Crystal record: Hf3NbRu2Zn2 (I4mm)

Hf3NbRu2Zn2 was modelled from Hf2RuZn (P4/mmm) by replacing 25% of the Hf by Nb in an ordered pattern.

How was it computed?
Structure relaxed by r2SCAN in a DFT program. Relaxed separately: the hybrid HSE06 and PBEsol.

Computing times, on virtual CPUs of a shared AMD EPYC server
Method | k-points | One run
r2SCAN | 8×8×8 | 1.9 min on 1 CPU
PBEsol | 8×8×8 | 67 s on 1 CPU
r2SCAN+SOC | 8×8×8 | 1.8 min on 2 CPUs
HSE06 | 7×7×7 | 72 s on 8 CPUs
One run is the wall time to compute the 8-atom cell from scratch, at fixed geometry with those k-points, plus any analysis of its bands, orbitals and charges, which differs between methods.

HSE06 tends to make a metal's bands too wide and its moments too large, so a GGA is often nearer to measurement. The density of states is a broadened average over interpolated bands, and can be 20% or more from the value at the Fermi level itself.

Where are the atoms?
The crystal is tetragonal (I4mm). Its primitive cell in JSON:
{"lattice_angstrom": [[-3.2145, 3.2145, 0.0], [-3.2145, -3.2145, 0.0], [3.2145, 0.0, 6.5566]], "species": ["Zn", "Zn", "Ru", "Ru", "Nb", "Hf", "Hf", "Hf"], "fractional": [[0.2474, 0.7474, 0.4948], [0.7474, 0.2474, 0.4948], [0.0011, 0.5011, 0.0021], [0.5011, 0.0011, 0.0021], [0.1225, 0.1225, 0.245], [0.6225, 0.6225, 0.2449], [0.3775, 0.3775, 0.755], [0.8806, 0.8806, 0.7612]]}

What does the calculation predict?
Property | r2SCAN | HSE06 | PBEsol
Formation energy (eV/atom) | −0.398 | −0.431 | −0.347
Volume per atom (Å³) | 16.94 | 17.01 | 16.62
Bulk modulus (GPa) | n/a | 164 | 167
Density of states within 0.4 eV of E_F (states/eV per atom) | 0.64 | 0.46 | 0.69
Shear modulus (GPa) | n/a | 70 | 55

It has no band gap in r2SCAN, and the states at the Fermi level are mainly Hf d, Ru d and Nb d. It has none in HSE06 either.

What is known of its stability?
At 0 K, r2SCAN finds no imaginary vibration at the zone centre. Its r2SCAN energy of mixing from Hf2RuZn and Nb2RuZn in the P4/mmm structure is +23 meV/atom.